Relaxed structures: Hf3ZrO8

One point defect at a time was put into Hf3ZrO8: O vacancy (site 1 of 6); O vacancy (site 5 of 6); Hf vacancy (site 2 of 2). The perfect cell has 24 atoms. Its lattice was held, and the atoms relaxed.

A neutral O vacancy (site 1 of 6) in Hf3ZrO8 (Amm2), 24-atom cell, relaxed in PBE:
23
Lattice="0 7.2161 0 7.2181 0 0 -3.609 3.608 -5.2688" pbc="T T T"
Hf -1.821 7.216 -5.248
Hf 1.821 7.216 -5.248
O -1.818 5.426 -4.25
O 1.818 5.426 -4.25
O -1.818 9.006 -4.25
O 1.818 9.006 -4.25
O 3.609 3.608 -3.662
O 3.609 7.216 -3.671
O 0 3.608 -3.644
O 0 7.216 -3.59
Hf 0 1.826 -2.648
Hf 0 5.391 -2.648
Hf 3.609 5.435 -2.626
Hf 3.609 8.998 -2.626
O 1.781 1.728 -1.614
O 5.437 1.728 -1.614
O 1.781 5.488 -1.614
O 5.437 5.488 -1.614
O 0 3.608 -1.028
O 3.609 3.608 -1.011
O 3.609 7.216 -1.037
Zr 1.756 7.216 -0.029
Zr 5.462 7.216 -0.029

A neutral O vacancy (site 5 of 6) in Hf3ZrO8 (Amm2), 24-atom cell, relaxed in PBE:
23
Lattice="0 7.2161 0 7.2181 0 0 -3.609 3.608 -5.2688" pbc="T T T"
Zr -1.791 3.608 -5.239
Zr 1.791 3.608 -5.239
O -1.787 5.414 -4.253
O 1.787 5.414 -4.253
O -1.787 9.018 -4.253
O 1.787 9.018 -4.253
O 0 3.608 -3.657
O 0 7.216 -3.671
O 3.609 3.608 -3.607
O 3.609 7.216 -3.633
Hf 0 1.821 -2.626
Hf 0 5.395 -2.626
Hf 3.609 5.426 -2.642
Hf 3.609 9.006 -2.642
O 1.825 1.896 -1.615
O 5.393 1.896 -1.615
O 1.825 5.32 -1.615
O 5.393 5.32 -1.615
O 0 3.608 -1.012
O 0 7.216 -1.03
O 3.609 7.216 -1.027
Hf 1.862 3.608 -0.044
Hf 5.356 3.608 -0.044

A neutral Hf vacancy (site 2 of 2) in Hf3ZrO8 (Amm2), 24-atom cell, spin-polarized, relaxed in PBE:
{"group": "Imm2", "cell": {"a": 7.216, "b": 7.218, "c": 10.538}, "sites": [["Hf", "2a", 0, 0, 0.4894], ["Hf", "8e", 0.2483, 0.2485, 0.2501], ["O", "4c", 0.2246, 0, 0.1523], ["O", "4c", 0.2341, 0, 0.6478], ["O", "4c", 0.2386, 0.5, 0.8974], ["O", "4c", 0.244, 0, 0.8876], ["O", "4d", 0, 0.2234, 0.348], ["O", "4d", 0, 0.2367, 0.8521], ["O", "4d", 0, 0.243, 0.6112], ["O", "4d", 0, 0.2627, 0.1035], ["Zr", "2a", 0, 0, 0.0106], ["Zr", "2b", 0, 0.5, 0.9994]]}
